Computed properties of Ti2PdAgGa4 (Amm2)

Ti2PdAgGa4 was built from Sc2PdAuGa4 (Amm2) by replacing Sc by Ti, then replacing Au by Ag.

Method
Structure relaxed by r2SCAN in the program VASP. Also run on that structure: revTPSS (VASP). Relaxed separately: PBEsol (VASP).

Computing times, on virtual CPUs of a shared Intel Xeon server
Method | k-points | One run
r2SCAN (VASP) | 6×11×11 | not given
r2SCAN (GPAW) | 6×11×11 | 7.5 min on 8 CPUs
PBEsol (VASP) | 6×11×11 | not given
revTPSS (VASP) | 6×11×11 | not given
MGGAC (VASP) | 6×11×11 | not given
One run is the wall time to compute the 8-atom cell from scratch, at fixed geometry with those k-points, plus any analysis of its bands, orbitals and charges, which differs between methods.

A machine-learned potential finds that this structure, once disturbed, distorts and gains at least 40 meV per atom. The density of states is a broadened average over interpolated bands, and can be 20% or more from the value at the Fermi level itself.

Properties
Formation energy (eV/atom): r2SCAN gives −0.332, PBEsol gives −0.347
Volume per atom (Å³): r2SCAN gives 16.16, PBEsol gives 15.82
Density of states at E_F (states/eV per atom): r2SCAN gives 0.64, PBEsol gives 0.64, revTPSS gives 0.71

It has no band gap in r2SCAN, and the states at the Fermi level are mainly Ti d. MN12-L in the program VASP has no result, as it failed a test of convergence. The machine-learned potential MACE-MPA-0 has no result, as it relaxes the parent to another structure.

Structure
data_Ti2PdAgGa4
_symmetry_space_group_name_H-M 'Amm2'
_symmetry_Int_Tables_number 38
_cell_length_a 6.311
_cell_length_b 3.891
_cell_length_c 10.528
_cell_angle_alpha 90
_cell_angle_beta 90
_cell_angle_gamma 90
loop_
_atom_site_label
_atom_site_fract_x
_atom_site_fract_y
_atom_site_fract_z
Ti1 0 0 0.0247
Ti2 0.5 0 0.136
Ga1 0.1994 0 0.6943
Ga2 0.2921 0 0.4675
Pd1 0 0 0.3031
Ag1 0.5 0 0.8566